Relaxed structures: Ca4MgSe5

In Ca4MgSe5, every Mg atom was replaced by Co, Ni, Zn or Hg. Each began in the structure of Ca4MgSe5, and the atoms and the lattice relaxed within its symmetry.

Ca4MgSe5 (R-3m), relaxed in PBEsol (VASP):
{"group": "R-3m", "cell": {"a": 4.095, "c": 50.159}, "sites": [["Ca", "6c", 0, 0, 0.2009], ["Ca", "6c", 0, 0, 0.3974], ["Mg", "3a", 0, 0, 0], ["Se", "3b", 0, 0, 0.5], ["Se", "6c", 0, 0, 0.0983], ["Se", "6c", 0, 0, 0.3038]]}

Ca4CoSe5 (R-3m), spin-polarized, relaxed in PBEsol (VASP):
{"group": "R-3m", "cell": {"a": 4.022, "c": 48.404}, "sites": [["Ca", "6c", 0, 0, 0.2026], ["Ca", "6c", 0, 0, 0.3924], ["Co", "3a", 0, 0, 0], ["Se", "3b", 0, 0, 0.5], ["Se", "6c", 0, 0, 0.0949], ["Se", "6c", 0, 0, 0.311]]}

Ca4NiSe5 (R-3m), spin-polarized, relaxed in PBEsol (VASP):
{"group": "R-3m", "cell": {"a": 4.043, "c": 48.783}, "sites": [["Ca", "6c", 0, 0, 0.2021], ["Ca", "6c", 0, 0, 0.3936], ["Ni", "3a", 0, 0, 0], ["Se", "3b", 0, 0, 0.5], ["Se", "6c", 0, 0, 0.0957], ["Se", "6c", 0, 0, 0.3088]]}

Ca4ZnSe5 (R-3m), relaxed in PBEsol (VASP):
{"group": "R-3m", "cell": {"a": 4.074, "c": 49.791}, "sites": [["Ca", "6c", 0, 0, 0.2012], ["Ca", "6c", 0, 0, 0.3963], ["Se", "3b", 0, 0, 0.5], ["Se", "6c", 0, 0, 0.0975], ["Se", "6c", 0, 0, 0.3056], ["Zn", "3a", 0, 0, 0]]}

Ca4HgSe5 (R-3m), unstable to distortion according to a learned potential, relaxed in PBEsol (VASP):
{"group": "R-3m", "cell": {"a": 4.157, "c": 50.098}, "sites": [["Ca", "6c", 0, 0, 0.2005], ["Ca", "6c", 0, 0, 0.3985], ["Hg", "3a", 0, 0, 0], ["Se", "3b", 0, 0, 0.5], ["Se", "6c", 0, 0, 0.099], ["Se", "6c", 0, 0, 0.3021]]}
